Relaxed structures: AgSn4Sb5

In AgSn4Sb5, one Sn atom in 20 (site 2 of 2) was replaced by Si, Zn or Ge. All runs used one cell of 50 atoms, in which the atoms and the lattice relaxed.

AgSn4Sb5 (I4/mmm), relaxed in HSEsol:
{"group": "I4/mmm", "cell": {"a": 4.237, "c": 29.768}, "sites": [["Ag", "2a", 0, 0, 0], ["Sb", "2b", 0, 0, 0.5], ["Sb", "4e", 0, 0, 0.0945], ["Sb", "4e", 0, 0, 0.2994], ["Sn", "4e", 0, 0, 0.1951], ["Sn", "4e", 0, 0, 0.3993]]}

AgSn4Sb5 (I4/mmm), relaxed in HSE06:
{"group": "I4/mmm", "cell": {"a": 4.281, "c": 30.079}, "sites": [["Ag", "2a", 0, 0, 0], ["Sb", "2b", 0, 0, 0.5], ["Sb", "4e", 0, 0, 0.0949], ["Sb", "4e", 0, 0, 0.2995], ["Sn", "4e", 0, 0, 0.1951], ["Sn", "4e", 0, 0, 0.3992]]}

Si substituting for Sn (site 2 of 2) in AgSn4Sb5 (I4/mmm), 1 in 20, relaxed in r2SCAN (doubtful: the cells may differ in a second way, such as a distortion that only some of them made, so their differences needn't come from the stated change):
{"group": "I4", "cell": {"a": 9.627, "c": 29.938}, "sites": [["Ag", "2a", 0, 0, 0.7994], ["Ag", "8c", 0.0691, 0.2841, 0.3005], ["Sb", "2a", 0, 0, 0.0997], ["Sb", "2a", 0, 0, 0.3086], ["Sb", "2a", 0, 0, 0.4956], ["Sb", "2a", 0, 0, 0.7022], ["Sb", "2a", 0, 0, 0.8958], ["Sb", "8c", 0.0389, 0.2997, 0.7999], ["Sb", "8c", 0.0974, 0.2784, 0.3954], ["Sb", "8c", 0.0995, 0.3007, 0.9995], ["Sb", "8c", 0.0999, 0.2983, 0.2055], ["Sb", "8c", 0.1006, 0.2998, 0.6], ["Si", "2a", 0, 0, 0.4008], ["Sn", "2a", 0, 0, 0.1993], ["Sn", "2a", 0, 0, 0.6015], ["Sn", "2a", 0, 0, 0.9963], ["Sn", "8c", 0.0993, 0.303, 0.898], ["Sn", "8c", 0.0999, 0.3005, 0.1034], ["Sn", "8c", 0.1008, 0.2998, 0.4965], ["Sn", "8c", 0.1027, 0.2996, 0.7016]]}

Si substituting for Sn (site 2 of 2) in AgSn4Sb5 (I4/mmm), 1 in 20, relaxed in PBEsol (doubtful: the cells may differ in a second way, such as a distortion that only some of them made, so their differences needn't come from the stated change):
{"group": "I4", "cell": {"a": 9.538, "c": 29.681}, "sites": [["Ag", "2a", 0, 0, 0.799], ["Ag", "8c", 0.0672, 0.2854, 0.3006], ["Sb", "2a", 0, 0, 0.099], ["Sb", "2a", 0, 0, 0.3084], ["Sb", "2a", 0, 0, 0.4958], ["Sb", "2a", 0, 0, 0.704], ["Sb", "2a", 0, 0, 0.8936], ["Sb", "8c", 0.0425, 0.3009, 0.7998], ["Sb", "8c", 0.0983, 0.2774, 0.394], ["Sb", "8c", 0.0997, 0.3006, 0.0003], ["Sb", "8c", 0.0998, 0.299, 0.2071], ["Sb", "8c", 0.1004, 0.2998, 0.5993], ["Si", "2a", 0, 0, 0.4012], ["Sn", "2a", 0, 0, 0.1993], ["Sn", "2a", 0, 0, 0.6015], ["Sn", "2a", 0, 0, 0.9955], ["Sn", "8c", 0.0964, 0.3045, 0.8989], ["Sn", "8c", 0.0998, 0.3004, 0.1045], ["Sn", "8c", 0.1007, 0.3, 0.4957], ["Sn", "8c", 0.1028, 0.2993, 0.7006]]}

Zn substituting for Sn (site 2 of 2) in AgSn4Sb5 (I4/mmm), 1 in 20, relaxed in r2SCAN (doubtful: the cells may differ in a second way, such as a distortion that only some of them made, so their differences needn't come from the stated change):
{"group": "I4", "cell": {"a": 9.618, "c": 29.965}, "sites": [["Ag", "2a", 0, 0, 0.7994], ["Ag", "8c", 0.0713, 0.2988, 0.3003], ["Sb", "2a", 0, 0, 0.1021], ["Sb", "2a", 0, 0, 0.307], ["Sb", "2a", 0, 0, 0.4943], ["Sb", "2a", 0, 0, 0.7019], ["Sb", "2a", 0, 0, 0.8965], ["Sb", "8c", 0.0974, 0.2899, 0.3956], ["Sb", "8c", 0.0984, 0.3013, 0.2049], ["Sb", "8c", 0.0992, 0.2997, 0.9995], ["Sb", "8c", 0.0995, 0.2995, 0.5995], ["Sb", "8c", 0.1473, 0.2768, 0.8], ["Sn", "2a", 0, 0, 0.2046], ["Sn", "2a", 0, 0, 0.5998], ["Sn", "2a", 0, 0, 0.9973], ["Sn", "8c", 0.089, 0.3049, 0.8985], ["Sn", "8c", 0.0983, 0.2995, 0.7009], ["Sn", "8c", 0.0998, 0.2996, 0.1033], ["Sn", "8c", 0.1005, 0.2991, 0.4966], ["Zn", "2a", 0, 0, 0.4009]]}

Zn substituting for Sn (site 2 of 2) in AgSn4Sb5 (I4/mmm), 1 in 20, relaxed in PBEsol (doubtful: the cells may differ in a second way, such as a distortion that only some of them made, so their differences needn't come from the stated change):
{"group": "I4", "cell": {"a": 9.528, "c": 29.67}, "sites": [["Ag", "2a", 0, 0, 0.7993], ["Ag", "8c", 0.0699, 0.3027, 0.3004], ["Sb", "2a", 0, 0, 0.102], ["Sb", "2a", 0, 0, 0.3077], ["Sb", "2a", 0, 0, 0.4944], ["Sb", "2a", 0, 0, 0.7032], ["Sb", "2a", 0, 0, 0.895], ["Sb", "8c", 0.098, 0.2846, 0.3937], ["Sb", "8c", 0.0985, 0.3014, 0.207], ["Sb", "8c", 0.0995, 0.2998, 0.0003], ["Sb", "8c", 0.0997, 0.2994, 0.5986], ["Sb", "8c", 0.1455, 0.2729, 0.7999], ["Sn", "2a", 0, 0, 0.2045], ["Sn", "2a", 0, 0, 0.5997], ["Sn", "2a", 0, 0, 0.9969], ["Sn", "8c", 0.0876, 0.3061, 0.8991], ["Sn", "8c", 0.0987, 0.2996, 0.6999], ["Sn", "8c", 0.0998, 0.2998, 0.1044], ["Sn", "8c", 0.1006, 0.2995, 0.4955], ["Zn", "2a", 0, 0, 0.4016]]}

Zn substituting for Sn (site 2 of 2) in AgSn4Sb5 (I4/mmm), 1 in 20, relaxed in HSE06 (doubtful: the cells may differ in a second way, such as a distortion that only some of them made, so their differences needn't come from the stated change):
{"group": "I4", "cell": {"a": 9.586, "c": 29.866}, "sites": [["Ag", "2a", 0, 0, 0.7994], ["Ag", "8c", 0.0631, 0.3053, 0.3002], ["Sb", "2a", 0, 0, 0.102], ["Sb", "2a", 0, 0, 0.3067], ["Sb", "2a", 0, 0, 0.4951], ["Sb", "2a", 0, 0, 0.7008], ["Sb", "2a", 0, 0, 0.8976], ["Sb", "8c", 0.0983, 0.2894, 0.3957], ["Sb", "8c", 0.0989, 0.3008, 0.2045], ["Sb", "8c", 0.0996, 0.2997, 0.9996], ["Sb", "8c", 0.0996, 0.2995, 0.5993], ["Sb", "8c", 0.1544, 0.2677, 0.8001], ["Sn", "2a", 0, 0, 0.2049], ["Sn", "2a", 0, 0, 0.5998], ["Sn", "2a", 0, 0, 0.9977], ["Sn", "8c", 0.0884, 0.3054, 0.8984], ["Sn", "8c", 0.0981, 0.2997, 0.701], ["Sn", "8c", 0.0998, 0.2998, 0.1035], ["Sn", "8c", 0.1005, 0.2994, 0.4964], ["Zn", "2a", 0, 0, 0.4014]]}

Ge substituting for Sn (site 2 of 2) in AgSn4Sb5 (I4/mmm), 1 in 20, relaxed in r2SCAN (doubtful: the cells may differ in a second way, such as a distortion that only some of them made, so their differences needn't come from the stated change):
{"group": "I4", "cell": {"a": 9.635, "c": 29.946}, "sites": [["Ag", "2a", 0, 0, 0.1998], ["Ag", "8c", 0.0745, 0.2849, 0.7003], ["Ge", "2a", 0, 0, 0.8009], ["Sb", "2a", 0, 0, 0.1025], ["Sb", "2a", 0, 0, 0.2967], ["Sb", "2a", 0, 0, 0.5002], ["Sb", "2a", 0, 0, 0.7042], ["Sb", "2a", 0, 0, 0.8975], ["Sb", "8c", 0.0405, 0.2934, 0.1999], ["Sb", "8c", 0.0988, 0.2876, 0.795], ["Sb", "8c", 0.0996, 0.2996, 0.6053], ["Sb", "8c", 0.1001, 0.3005, 0.3996], ["Sb", "8c", 0.1007, 0.3, 0.0001], ["Sn", "2a", 0, 0, 0.0015], ["Sn", "2a", 0, 0, 0.3972], ["Sn", "2a", 0, 0, 0.6009], ["Sn", "8c", 0.0987, 0.3031, 0.2981], ["Sn", "8c", 0.1, 0.3007, 0.5034], ["Sn", "8c", 0.1005, 0.2999, 0.8963], ["Sn", "8c", 0.103, 0.2997, 0.1016]]}

Ge substituting for Sn (site 2 of 2) in AgSn4Sb5 (I4/mmm), 1 in 20, relaxed in PBEsol (doubtful: the cells may differ in a second way, such as a distortion that only some of them made, so their differences needn't come from the stated change):
{"group": "I4", "cell": {"a": 9.499, "c": 29.805}, "sites": [["Ag", "2a", 0, 0, 0.7995], ["Ag", "8c", 0.1004, 0.2978, 0.3004], ["Ge", "2a", 0, 0, 0.4008], ["Sb", "2a", 0, 0, 0.0998], ["Sb", "2a", 0, 0, 0.3044], ["Sb", "2a", 0, 0, 0.4979], ["Sb", "2a", 0, 0, 0.7059], ["Sb", "2a", 0, 0, 0.893], ["Sb", "8c", 0.094, 0.2997, 0.7998], ["Sb", "8c", 0.0995, 0.287, 0.3933], ["Sb", "8c", 0.0998, 0.3004, 0.2073], ["Sb", "8c", 0.0999, 0.3001, 0.0012], ["Sb", "8c", 0.1, 0.3001, 0.5986], ["Sn", "2a", 0, 0, 0.2004], ["Sn", "2a", 0, 0, 0.6031], ["Sn", "2a", 0, 0, 0.9947], ["Sn", "8c", 0.0939, 0.3042, 0.9007], ["Sn", "8c", 0.0999, 0.2999, 0.1053], ["Sn", "8c", 0.1003, 0.2994, 0.4946], ["Sn", "8c", 0.1006, 0.2999, 0.6988]]}

Ge substituting for Sn (site 2 of 2) in AgSn4Sb5 (I4/mmm), 1 in 20, relaxed in HSEsol (doubtful: the cells may differ in a second way, such as a distortion that only some of them made, so their differences needn't come from the stated change):
{"group": "I4", "cell": {"a": 9.502, "c": 29.546}, "sites": [["Ag", "2a", 0, 0, 0.7997], ["Ag", "8c", 0.0708, 0.283, 0.3002], ["Ge", "2a", 0, 0, 0.4016], ["Sb", "2a", 0, 0, 0.0995], ["Sb", "2a", 0, 0, 0.3051], ["Sb", "2a", 0, 0, 0.4983], ["Sb", "2a", 0, 0, 0.7036], ["Sb", "2a", 0, 0, 0.8955], ["Sb", "8c", 0.0394, 0.2978, 0.7998], ["Sb", "8c", 0.0995, 0.2869, 0.3949], ["Sb", "8c", 0.0999, 0.3001, 0.2054], ["Sb", "8c", 0.1002, 0.3005, 0.9998], ["Sb", "8c", 0.1008, 0.2999, 0.5999], ["Sn", "2a", 0, 0, 0.2003], ["Sn", "2a", 0, 0, 0.6023], ["Sn", "2a", 0, 0, 0.9965], ["Sn", "8c", 0.0983, 0.3035, 0.8984], ["Sn", "8c", 0.1, 0.3006, 0.1038], ["Sn", "8c", 0.1006, 0.3, 0.496], ["Sn", "8c", 0.1034, 0.2996, 0.7012]]}

Ge substituting for Sn (site 2 of 2) in AgSn4Sb5 (I4/mmm), 1 in 20, relaxed in HSE06 (doubtful: the cells may differ in a second way, such as a distortion that only some of them made, so their differences needn't come from the stated change):
{"group": "I4", "cell": {"a": 9.603, "c": 29.852}, "sites": [["Ag", "2a", 0, 0, 0.7997], ["Ag", "8c", 0.0717, 0.2826, 0.3002], ["Ge", "2a", 0, 0, 0.4015], ["Sb", "2a", 0, 0, 0.0998], ["Sb", "2a", 0, 0, 0.3053], ["Sb", "2a", 0, 0, 0.4982], ["Sb", "2a", 0, 0, 0.7028], ["Sb", "2a", 0, 0, 0.8964], ["Sb", "8c", 0.0378, 0.296, 0.7998], ["Sb", "8c", 0.0995, 0.287, 0.3953], ["Sb", "8c", 0.0999, 0.3005, 0.205], ["Sb", "8c", 0.1003, 0.3005, 0.9997], ["Sb", "8c", 0.1008, 0.2999, 0.6], ["Sn", "2a", 0, 0, 0.2007], ["Sn", "2a", 0, 0, 0.6019], ["Sn", "2a", 0, 0, 0.9967], ["Sn", "8c", 0.0985, 0.3034, 0.8982], ["Sn", "8c", 0.1, 0.3008, 0.1036], ["Sn", "8c", 0.1006, 0.3001, 0.496], ["Sn", "8c", 0.1036, 0.2995, 0.7013]]}
